Relaxed structures: SnGeSi2O8

A uniaxial stress strained SnGeSi2O8 along [100]. Positive strain is tensile. Indices refer to the conventional cell of the ordered crystal (C2). The atoms and the rest of the lattice relaxed, so that the only stress is the imposed one.

SnGeSi2O8 (C2), -2% uniaxial strain along [100], relaxed in PBE (GPAW):
{"group": "C2", "cell": {"a": 7.127, "b": 7.291, "c": 7.373, "beta": 90.05}, "sites": [["Ge", "2a", 0, 0.6851, 0], ["O", "4c", 0.0425, 0.178, 0.7269], ["O", "4c", 0.0546, 0.8155, 0.8045], ["O", "4c", 0.1869, 0.5364, 0.0585], ["O", "4c", 0.2053, 0.4727, 0.431], ["Si", "4c", 0.181, 0.0005, 0.7616], ["Sn", "2b", 0, 0.3089, 0.5]]}

SnGeSi2O8 (C2), -1% uniaxial strain along [100], relaxed in PBE (GPAW):
{"group": "C2", "cell": {"a": 7.2, "b": 7.274, "c": 7.363, "beta": 90.04}, "sites": [["Ge", "2a", 0, 0.6853, 0], ["O", "4c", 0.0455, 0.1782, 0.7267], ["O", "4c", 0.057, 0.8157, 0.8049], ["O", "4c", 0.1852, 0.5367, 0.0593], ["O", "4c", 0.2044, 0.4718, 0.4313], ["Si", "4c", 0.1829, 0.0005, 0.7614], ["Sn", "2b", 0, 0.309, 0.5]]}

SnGeSi2O8 (C2), +1% uniaxial strain along [100], relaxed in PBE (GPAW):
{"group": "C2", "cell": {"a": 7.346, "b": 7.24, "c": 7.345, "beta": 90.02}, "sites": [["Ge", "2a", 0, 0.6858, 0], ["O", "4c", 0.0514, 0.1785, 0.7262], ["O", "4c", 0.0619, 0.8161, 0.8059], ["O", "4c", 0.1817, 0.5374, 0.0611], ["O", "4c", 0.2026, 0.4699, 0.4317], ["Si", "4c", 0.1867, 0.0006, 0.7611], ["Sn", "2b", 0, 0.3092, 0.5]]}

SnGeSi2O8 (C2), +2% uniaxial strain along [100], relaxed in PBE (GPAW):
{"group": "C2", "cell": {"a": 7.418, "b": 7.222, "c": 7.335, "beta": 90.02}, "sites": [["Ge", "2a", 0, 0.686, 0], ["O", "4c", 0.0542, 0.1787, 0.726], ["O", "4c", 0.0641, 0.8164, 0.8064], ["O", "4c", 0.1801, 0.5377, 0.0618], ["O", "4c", 0.2018, 0.469, 0.4318], ["Si", "4c", 0.1885, 0.0006, 0.761], ["Sn", "2b", 0, 0.3093, 0.5]]}

SnGeSi2O8 (C2), +2% uniaxial strain along [100], other dimensions held, relaxed in PBE (GPAW):
{"group": "C2", "cell": {"a": 7.418, "b": 7.255, "c": 7.353, "beta": 90.04}, "sites": [["Ge", "2a", 0, 0.6873, 0], ["O", "4c", 0.0548, 0.1776, 0.7249], ["O", "4c", 0.065, 0.8173, 0.8073], ["O", "4c", 0.1794, 0.5392, 0.0625], ["O", "4c", 0.201, 0.4677, 0.4311], ["Si", "4c", 0.1893, 0.0006, 0.7609], ["Sn", "2b", 0, 0.3081, 0.5]]}
